Relaxed structures: SnGe11

In SnGe11, one Ge atom in 44 (site 2 of 7) was replaced by N, P or As. All runs used one cell of 48 atoms, in which the atoms and the lattice relaxed.

SnGe11 (R3), relaxed in r2SCAN:
{"group": "R3", "cell": {"a": 7.016, "c": 20.071}, "sites": [["Ge", "3a", 0, 0, 0.1506], ["Ge", "3a", 0, 0, 0.3523], ["Ge", "3a", 0, 0, 0.4764], ["Ge", "3a", 0, 0, 0.6898], ["Ge", "3a", 0, 0, 0.8145], ["Ge", "9b", 0.005, 0.3369, 0.1877], ["Ge", "9b", 0.019, 0.3367, 0.3109], ["Sn", "3a", 0, 0, 0.0206]]}

SnGe11 (R3), relaxed in PBEsol:
{"group": "R3", "cell": {"a": 7.013, "c": 20.039}, "sites": [["Ge", "3a", 0, 0, 0.1507], ["Ge", "3a", 0, 0, 0.3521], ["Ge", "3a", 0, 0, 0.4761], ["Ge", "3a", 0, 0, 0.6902], ["Ge", "3a", 0, 0, 0.8149], ["Ge", "9b", 0.0052, 0.3373, 0.1877], ["Ge", "9b", 0.0194, 0.3371, 0.3109], ["Sn", "3a", 0, 0, 0.0204]]}

SnGe11 (R3), relaxed in r2SCAN+D3(BJ):
{"group": "R3", "cell": {"a": 6.984, "c": 19.982}, "sites": [["Ge", "3a", 0, 0, 0.1854], ["Ge", "3a", 0, 0, 0.31], ["Ge", "3a", 0, 0, 0.5238], ["Ge", "3a", 0, 0, 0.6478], ["Ge", "3a", 0, 0, 0.8494], ["Ge", "9b", 0.0013, 0.3296, 0.4789], ["Ge", "9b", 0.0035, 0.3525, 0.0225], ["Sn", "3a", 0, 0, 0.9795]]}

SnGe11 (R3), relaxed in HSE06:
{"group": "R3", "cell": {"a": 7.027, "c": 20.081}, "sites": [["Ge", "3a", 0, 0, 0.1855], ["Ge", "3a", 0, 0, 0.3102], ["Ge", "3a", 0, 0, 0.5236], ["Ge", "3a", 0, 0, 0.6477], ["Ge", "3a", 0, 0, 0.8495], ["Ge", "9b", 0.0013, 0.3298, 0.479], ["Ge", "9b", 0.0033, 0.3518, 0.0224], ["Sn", "3a", 0, 0, 0.9795]]}

N substituting for Ge (site 2 of 7) in SnGe11 (R3), 1 in 44, relaxed in r2SCAN:
{"group": "R3", "cell": {"a": 13.929, "c": 19.929}, "sites": [["Ge", "3a", 0, 0, 0.1833], ["Ge", "3a", 0, 0, 0.3072], ["Ge", "3a", 0, 0, 0.6322], ["Ge", "3a", 0, 0, 0.8494], ["Ge", "9b", 0.0001, 0.8318, 0.8099], ["Ge", "9b", 0.0016, 0.8288, 0.1453], ["Ge", "9b", 0.0044, 0.3354, 0.8129], ["Ge", "9b", 0.0064, 0.5016, 0.1846], ["Ge", "9b", 0.0093, 0.8436, 0.6849], ["Ge", "9b", 0.0108, 0.3418, 0.6897], ["Ge", "9b", 0.1433, 0.1426, 0.4846], ["Ge", "9b", 0.1575, 0.6677, 0.689], ["Ge", "9b", 0.1611, 0.1522, 0.3594], ["Ge", "9b", 0.1651, 0.8316, 0.8572], ["Ge", "9b", 0.1667, 0.8329, 0.6425], ["Ge", "9b", 0.1674, 0.8322, 0.9821], ["Ge", "9b", 0.1698, 0.3409, 0.1846], ["N", "3a", 0, 0, 0.5221], ["Sn", "3a", 0, 0, 0.98], ["Sn", "9b", 0.0029, 0.5015, 0.9819]]}

N substituting for Ge (site 2 of 7) in SnGe11 (R3), 1 in 44, relaxed in PBEsol:
{"group": "R3", "cell": {"a": 13.915, "c": 19.891}, "sites": [["Ge", "3a", 0, 0, 0.1826], ["Ge", "3a", 0, 0, 0.3065], ["Ge", "3a", 0, 0, 0.6309], ["Ge", "3a", 0, 0, 0.8495], ["Ge", "9b", 0, 0.5018, 0.5242], ["Ge", "9b", 0.0002, 0.8318, 0.8096], ["Ge", "9b", 0.0017, 0.8286, 0.1454], ["Ge", "9b", 0.0046, 0.3356, 0.813], ["Ge", "9b", 0.0065, 0.5019, 0.1838], ["Ge", "9b", 0.0095, 0.8441, 0.6845], ["Ge", "9b", 0.0113, 0.3418, 0.6896], ["Ge", "9b", 0.1424, 0.1418, 0.4854], ["Ge", "9b", 0.1574, 0.668, 0.689], ["Ge", "9b", 0.1607, 0.1514, 0.3602], ["Ge", "9b", 0.1665, 0.8328, 0.6417], ["Ge", "9b", 0.1674, 0.8321, 0.9824], ["Ge", "9b", 0.1702, 0.3413, 0.1848], ["N", "3a", 0, 0, 0.5229], ["Sn", "3a", 0, 0, 0.9803], ["Sn", "9b", 0.0035, 0.502, 0.9824]]}

N substituting for Ge (site 2 of 7) in SnGe11 (R3), 1 in 44, relaxed in HSE06:
{"group": "R3", "cell": {"a": 13.953, "c": 19.925}, "sites": [["Ge", "3a", 0, 0, 0.1831], ["Ge", "3a", 0, 0, 0.3071], ["Ge", "3a", 0, 0, 0.6313], ["Ge", "3a", 0, 0, 0.8494], ["Ge", "9b", 0.0017, 0.8288, 0.1453], ["Ge", "9b", 0.0045, 0.3355, 0.813], ["Ge", "9b", 0.0065, 0.5015, 0.1844], ["Ge", "9b", 0.009, 0.8433, 0.6843], ["Ge", "9b", 0.0107, 0.3417, 0.6896], ["Ge", "9b", 0.1427, 0.142, 0.4852], ["Ge", "9b", 0.1577, 0.6677, 0.6888], ["Ge", "9b", 0.1608, 0.1519, 0.3597], ["Ge", "9b", 0.1649, 0.8315, 0.8572], ["Ge", "9b", 0.1652, 0.6667, 0.4763], ["Ge", "9b", 0.1668, 0.8329, 0.6424], ["Ge", "9b", 0.1674, 0.8321, 0.9822], ["Ge", "9b", 0.1698, 0.341, 0.1849], ["N", "3a", 0, 0, 0.5225], ["Sn", "3a", 0, 0, 0.9801], ["Sn", "9b", 0.0034, 0.5017, 0.9822]]}

P substituting for Ge (site 2 of 7) in SnGe11 (R3), 1 in 44, relaxed in r2SCAN:
{"group": "R3", "cell": {"a": 14.037, "c": 20.055}, "sites": [["Ge", "3a", 0, 0, 0.1847], ["Ge", "3a", 0, 0, 0.3091], ["Ge", "3a", 0, 0, 0.6461], ["Ge", "3a", 0, 0, 0.8493], ["Ge", "9b", 0, 0.5, 0.6478], ["Ge", "9b", 0.0005, 0.4986, 0.1857], ["Ge", "9b", 0.0018, 0.8334, 0.8115], ["Ge", "9b", 0.0037, 0.3346, 0.8124], ["Ge", "9b", 0.0096, 0.8404, 0.6878], ["Ge", "9b", 0.01, 0.3418, 0.6894], ["Ge", "9b", 0.1586, 0.6679, 0.6891], ["Ge", "9b", 0.1629, 0.1623, 0.4797], ["Ge", "9b", 0.164, 0.1554, 0.356], ["Ge", "9b", 0.1645, 0.6676, 0.8121], ["Ge", "9b", 0.1659, 0.8326, 0.8569], ["Ge", "9b", 0.1659, 0.3341, 0.1837], ["Ge", "9b", 0.1669, 0.3343, 0.6434], ["P", "3a", 0, 0, 0.5233], ["Sn", "3a", 0, 0, 0.9796], ["Sn", "9b", 0.0012, 0.5, 0.9805]]}

P substituting for Ge (site 2 of 7) in SnGe11 (R3), 1 in 44, relaxed in PBEsol:
{"group": "R3", "cell": {"a": 14.026, "c": 20.02}, "sites": [["Ge", "3a", 0, 0, 0.1841], ["Ge", "3a", 0, 0, 0.3085], ["Ge", "3a", 0, 0, 0.6459], ["Ge", "3a", 0, 0, 0.8492], ["Ge", "9b", 0, 0.5009, 0.5239], ["Ge", "9b", 0, 0.5001, 0.6481], ["Ge", "9b", 0.0006, 0.4985, 0.1852], ["Ge", "9b", 0.0018, 0.8333, 0.8114], ["Ge", "9b", 0.004, 0.3346, 0.8125], ["Ge", "9b", 0.0098, 0.8404, 0.6876], ["Ge", "9b", 0.0103, 0.3419, 0.6894], ["Ge", "9b", 0.1586, 0.6681, 0.6891], ["Ge", "9b", 0.1624, 0.1618, 0.48], ["Ge", "9b", 0.1637, 0.1548, 0.3561], ["Ge", "9b", 0.1644, 0.6677, 0.8122], ["Ge", "9b", 0.1659, 0.3342, 0.1839], ["Ge", "9b", 0.1669, 0.3344, 0.6429], ["P", "3a", 0, 0, 0.5235], ["Sn", "3a", 0, 0, 0.9797], ["Sn", "9b", 0.0014, 0.5002, 0.9809]]}

P substituting for Ge (site 2 of 7) in SnGe11 (R3), 1 in 44, relaxed in HSE06:
{"group": "R3", "cell": {"a": 14.062, "c": 20.066}, "sites": [["Ge", "3a", 0, 0, 0.1846], ["Ge", "3a", 0, 0, 0.3091], ["Ge", "3a", 0, 0, 0.6459], ["Ge", "3a", 0, 0, 0.8493], ["Ge", "9b", 0, 0.5, 0.6478], ["Ge", "9b", 0.0006, 0.4986, 0.1856], ["Ge", "9b", 0.0017, 0.8334, 0.8115], ["Ge", "9b", 0.0037, 0.3345, 0.8124], ["Ge", "9b", 0.0093, 0.8401, 0.6876], ["Ge", "9b", 0.0098, 0.3416, 0.6893], ["Ge", "9b", 0.1588, 0.6679, 0.689], ["Ge", "9b", 0.1627, 0.1621, 0.4799], ["Ge", "9b", 0.164, 0.1555, 0.356], ["Ge", "9b", 0.1645, 0.6675, 0.8122], ["Ge", "9b", 0.1658, 0.8325, 0.8568], ["Ge", "9b", 0.1659, 0.3342, 0.1838], ["Ge", "9b", 0.1669, 0.3343, 0.6434], ["P", "3a", 0, 0, 0.5232], ["Sn", "3a", 0, 0, 0.9796], ["Sn", "9b", 0.0012, 0.5001, 0.9806]]}

As substituting for Ge (site 2 of 7) in SnGe11 (R3), 1 in 44, relaxed in r2SCAN:
{"group": "R3", "cell": {"a": 14.06, "c": 20.092}, "sites": [["As", "3a", 0, 0, 0.5234], ["Ge", "3a", 0, 0, 0.1852], ["Ge", "3a", 0, 0, 0.3099], ["Ge", "3a", 0, 0, 0.6502], ["Ge", "3a", 0, 0, 0.8493], ["Ge", "9b", 0.0004, 0.5001, 0.6475], ["Ge", "9b", 0.0007, 0.4995, 0.8499], ["Ge", "9b", 0.0023, 0.8338, 0.8122], ["Ge", "9b", 0.0032, 0.3343, 0.8122], ["Ge", "9b", 0.0095, 0.8398, 0.6889], ["Ge", "9b", 0.0097, 0.3416, 0.6892], ["Ge", "9b", 0.1588, 0.6681, 0.6891], ["Ge", "9b", 0.165, 0.1567, 0.3552], ["Ge", "9b", 0.1657, 0.6672, 0.1449], ["Ge", "9b", 0.1657, 0.6684, 0.8122], ["Ge", "9b", 0.1657, 0.334, 0.5192], ["Ge", "9b", 0.1663, 0.8329, 0.8569], ["Ge", "9b", 0.1668, 0.334, 0.6437], ["Sn", "3a", 0, 0, 0.9795], ["Sn", "9b", 0.0004, 0.4996, 0.9798]]}

As substituting for Ge (site 2 of 7) in SnGe11 (R3), 1 in 44, relaxed in PBEsol:
{"group": "R3", "cell": {"a": 14.05, "c": 20.057}, "sites": [["As", "3a", 0, 0, 0.5237], ["Ge", "3a", 0, 0, 0.1847], ["Ge", "3a", 0, 0, 0.3092], ["Ge", "3a", 0, 0, 0.6502], ["Ge", "3a", 0, 0, 0.8492], ["Ge", "9b", 0.0004, 0.5001, 0.6478], ["Ge", "9b", 0.0007, 0.4993, 0.85], ["Ge", "9b", 0.0023, 0.8337, 0.8122], ["Ge", "9b", 0.0035, 0.3342, 0.8123], ["Ge", "9b", 0.0098, 0.8397, 0.6887], ["Ge", "9b", 0.01, 0.3417, 0.6892], ["Ge", "9b", 0.1588, 0.6682, 0.6891], ["Ge", "9b", 0.1647, 0.1563, 0.3552], ["Ge", "9b", 0.1656, 0.3341, 0.5189], ["Ge", "9b", 0.1657, 0.6685, 0.8122], ["Ge", "9b", 0.166, 0.6672, 0.1451], ["Ge", "9b", 0.1662, 0.8329, 0.8572], ["Ge", "9b", 0.1668, 0.3342, 0.6432], ["Sn", "3a", 0, 0, 0.9796], ["Sn", "9b", 0.0006, 0.4997, 0.9801]]}

As substituting for Ge (site 2 of 7) in SnGe11 (R3), 1 in 44, relaxed in r2SCAN+D3(BJ):
{"group": "R3", "cell": {"a": 13.994, "c": 20.009}, "sites": [["As", "3a", 0, 0, 0.5235], ["Ge", "3a", 0, 0, 0.1852], ["Ge", "3a", 0, 0, 0.3097], ["Ge", "3a", 0, 0, 0.6502], ["Ge", "3a", 0, 0, 0.8493], ["Ge", "9b", 0.0004, 0.5001, 0.6476], ["Ge", "9b", 0.0007, 0.4994, 0.8499], ["Ge", "9b", 0.0023, 0.8338, 0.8122], ["Ge", "9b", 0.0033, 0.3342, 0.8121], ["Ge", "9b", 0.0096, 0.8398, 0.6889], ["Ge", "9b", 0.0098, 0.3416, 0.6892], ["Ge", "9b", 0.1588, 0.6682, 0.6892], ["Ge", "9b", 0.165, 0.1566, 0.3552], ["Ge", "9b", 0.1657, 0.334, 0.5192], ["Ge", "9b", 0.1658, 0.6672, 0.1449], ["Ge", "9b", 0.1658, 0.6685, 0.8122], ["Ge", "9b", 0.1663, 0.833, 0.857], ["Ge", "9b", 0.1668, 0.334, 0.6435], ["Sn", "3a", 0, 0, 0.9795], ["Sn", "9b", 0.0004, 0.4997, 0.9798]]}

As substituting for Ge (site 2 of 7) in SnGe11 (R3), 1 in 44, relaxed in HSE06:
{"group": "R3", "cell": {"a": 14.086, "c": 20.102}, "sites": [["As", "3a", 0, 0, 0.5233], ["Ge", "3a", 0, 0, 0.1852], ["Ge", "3a", 0, 0, 0.3099], ["Ge", "3a", 0, 0, 0.65], ["Ge", "3a", 0, 0, 0.8494], ["Ge", "9b", 0.0004, 0.5001, 0.6475], ["Ge", "9b", 0.0006, 0.4994, 0.85], ["Ge", "9b", 0.0022, 0.8338, 0.8122], ["Ge", "9b", 0.0032, 0.3342, 0.8122], ["Ge", "9b", 0.0093, 0.8396, 0.6887], ["Ge", "9b", 0.0095, 0.3414, 0.6891], ["Ge", "9b", 0.159, 0.668, 0.6891], ["Ge", "9b", 0.165, 0.1569, 0.3552], ["Ge", "9b", 0.1657, 0.334, 0.5192], ["Ge", "9b", 0.1657, 0.6683, 0.8122], ["Ge", "9b", 0.1659, 0.6672, 0.145], ["Ge", "9b", 0.1663, 0.8329, 0.8568], ["Ge", "9b", 0.1668, 0.3341, 0.6437], ["Sn", "3a", 0, 0, 0.9795], ["Sn", "9b", 0.0004, 0.4997, 0.9799]]}
